Trigonal Sc2Co3Sn2 from first principles

This crystal was derived from Ti2Co3Sn2 (R3m) by replacing Ti by Sc.

Method
Structure relaxed by PBEsol in the program VASP. Also run on that structure: r2SCAN (VASP). Relaxed separately: the machine-learned potential PET-OMat-S.

Computing times, on virtual CPUs of a shared Intel Xeon server
Method | k-points | One run
PBEsol (VASP) | 11×11×11 | not given
r2SCAN (VASP) | 11×11×11 | not given
PET-OMat-S | n/a | under 1 s on 1 CPU
PBEsol+DMFT (w2dynamics) | 10×10×10 | 18 min on 8 CPUs
One run is the wall time to compute the 7-atom cell from scratch, at fixed geometry with those k-points, plus any analysis of its bands, orbitals and charges, which differs between methods. DMFT's k-points and times are for primitive cells, which can have fewer atoms, and one run covers its bands and all the iterations of its loop.

The properties listed below are for a state with no moment on Co. The density of states is a broadened average over interpolated bands, and can be 20% or more from the value at the Fermi level itself.

Structure
data_Sc2Co3Sn2
_symmetry_space_group_name_H-M 'R3m'
_symmetry_Int_Tables_number 160
_cell_length_a 4.305
_cell_length_b 4.305
_cell_length_c 20.895
_cell_angle_alpha 90
_cell_angle_beta 90
_cell_angle_gamma 120
loop_
_atom_site_label
_atom_site_fract_x
_atom_site_fract_y
_atom_site_fract_z
Sc1 0 0 0.0014
Sc2 0 0 0.4919
Co1 0 0 0.1267
Co2 0 0 0.6174
Co3 0 0 0.8734
Sn1 0 0 0.2507
Sn2 0 0 0.7456

Properties
Method | Formation energy (eV/atom) | Volume per atom (Å³) | Bulk modulus (GPa) | Density of states at E_F (states/eV per atom)
PBEsol | −0.502 | 15.97 | n/a | 0.70
PET-OMat-S | −0.432 | 16.68 | 117 | n/a
r2SCAN | n/a | n/a | n/a | 0.63

It has no band gap in PBEsol, and the states at the Fermi level are mainly Co d. Dynamical mean-field theory (PBEsol+DMFT in w2dynamics; U = 7.3 eV and J = 0.88 eV on Co d) describes the paramagnet at 600 K. Such results depend on U and J. The paramagnet is a Fermi liquid. It has a mass enhancement of 1.3 and no large unscreened d moment.

Stability
At 0 K, PET-OMat-S finds no imaginary vibration in a supercell of 28 atoms.